Relaxed structures: WSi2C3

The amount of Sn in WSi2C3 was varied, by putting it in place of one C atom (next to 1 Si and 3 W) in cells of 24 and 12 atoms. In each cell the atoms and the lattice relaxed.

WSi2C3 (P3m1), relaxed in TM (VASP):
{"group": "P3m1", "cell": {"a": 3.079, "c": 8.088}, "sites": [["C", "1a", 0, 0, 0.022], ["C", "1b", "1/3", "2/3", 0.3314], ["C", "1c", "2/3", "1/3", 0.6394], ["Si", "1b", "1/3", "2/3", 0.0934], ["Si", "1c", "2/3", "1/3", 0.4037], ["W", "1a", 0, 0, 0.76]]}

Sn substituting for C (next to 1 Si and 3 W) in WSi2C3 (P3m1), 8.33% Sn, relaxed in r2SCAN (VASP):
{"group": "P3m1", "cell": {"a": 6.228, "c": 8.602}, "sites": [["C", "1b", "1/3", "2/3", 0.3357], ["C", "1c", "2/3", "1/3", 0.0134], ["C", "3d", 0.1673, 0.3345, 0.0374], ["C", "3d", 0.3433, 0.1717, 0.3185], ["C", "3d", 0.5041, 0.0082, 0.6277], ["Si", "1a", 0, 0, 0.3483], ["Si", "1b", "1/3", "2/3", 0.1108], ["Si", "3d", 0.3443, 0.1722, 0.0928], ["Si", "3d", 0.5006, 0.0011, 0.4029], ["Sn", "1a", 0, 0, 0.623], ["W", "1c", "2/3", "1/3", 0.7394], ["W", "3d", 0.2019, 0.4039, 0.7971]]}

Sn substituting for C (next to 1 Si and 3 W) in WSi2C3 (P3m1), 8.33% Sn, relaxed in PBEsol (Quantum ESPRESSO):
{"group": "P3m1", "cell": {"a": 6.21, "c": 8.557}, "sites": [["C", "1b", "1/3", "2/3", 0.3367], ["C", "1c", "2/3", "1/3", 0.01], ["C", "3d", 0.1673, 0.3346, 0.0369], ["C", "3d", 0.3446, 0.1723, 0.3189], ["C", "3d", 0.5041, 0.0082, 0.63], ["Si", "1a", 0, 0, 0.3421], ["Si", "1b", "1/3", "2/3", 0.1111], ["Si", "3d", 0.345, 0.1725, 0.0916], ["Si", "3d", 0.5006, 0.0012, 0.4048], ["Sn", "1a", 0, 0, 0.6202], ["W", "1c", "2/3", "1/3", 0.7427], ["W", "3d", 0.2011, 0.4023, 0.7969]]}

Sn substituting for C (next to 1 Si and 3 W) in WSi2C3 (P3m1), 8.33% Sn, relaxed in TM (VASP):
{"group": "P3m1", "cell": {"a": 6.183, "c": 8.585}, "sites": [["C", "1b", "1/3", "2/3", 0.3357], ["C", "1c", "2/3", "1/3", 0.0117], ["C", "3d", 0.1669, 0.3338, 0.0391], ["C", "3d", 0.3456, 0.1728, 0.3187], ["C", "3d", 0.5032, 0.0063, 0.6279], ["Si", "1a", 0, 0, 0.3399], ["Si", "1b", "1/3", "2/3", 0.111], ["Si", "3d", 0.3456, 0.1728, 0.0928], ["Si", "3d", 0.5003, 0.0007, 0.4041], ["Sn", "1a", 0, 0, 0.6164], ["W", "1c", "2/3", "1/3", 0.7412], ["W", "3d", 0.2, 0.4001, 0.7988]]}

Sn substituting for C (next to 1 Si and 3 W) in WSi2C3 (P3m1), 16.7% Sn, relaxed in r2SCAN (VASP):
12
Lattice="1.5387 -2.6652 0 -3.0775 0 0 0 0 -18.2575" pbc="T T T"
C 0 0 -18.09
W 0 0 -15.942
C 0 -1.777 -14.962
Si 0 -1.777 -13.058
C -1.539 -0.888 -12.461
Si -1.539 -0.888 -10.527
C 0 0 -9.959
W 0 0 -7.893
Sn 0 -1.777 -5.573
Si 0 -1.777 -2.909
C -1.539 -0.888 -2.352
Si -1.539 -0.888 -0.384

Sn substituting for C (next to 1 Si and 3 W) in WSi2C3 (P3m1), 16.7% Sn, relaxed in PBEsol (Quantum ESPRESSO):
12
Lattice="1.5347 -2.6582 0 -3.0695 0 0 0 0 -18.214" pbc="T T T"
C 0 0 -18.036
W 0 0 -15.914
C 0 -1.772 -14.931
Si 0 -1.772 -13.03
C -1.535 -0.886 -12.426
Si -1.535 -0.886 -10.501
C 0 0 -9.919
W 0 0 -7.875
Sn 0 -1.772 -5.563
Si 0 -1.772 -2.908
C -1.535 -0.886 -2.347
Si -1.535 -0.886 -0.387

Sn substituting for C (next to 1 Si and 3 W) in WSi2C3 (P3m1), 16.7% Sn, relaxed in TM (VASP):
12
Lattice="1.5311 -2.652 0 -3.0623 0 0 0 0 -18.203" pbc="T T T"
C 0 0 -18.045
W 0 0 -15.912
C 0 -1.768 -14.907
Si 0 -1.768 -13.016
C -1.531 -0.884 -12.416
Si -1.531 -0.884 -10.493
C 0 0 -9.921
W 0 0 -7.869
Sn 0 -1.768 -5.546
Si 0 -1.768 -2.904
C -1.531 -0.884 -2.348
Si -1.531 -0.884 -0.392
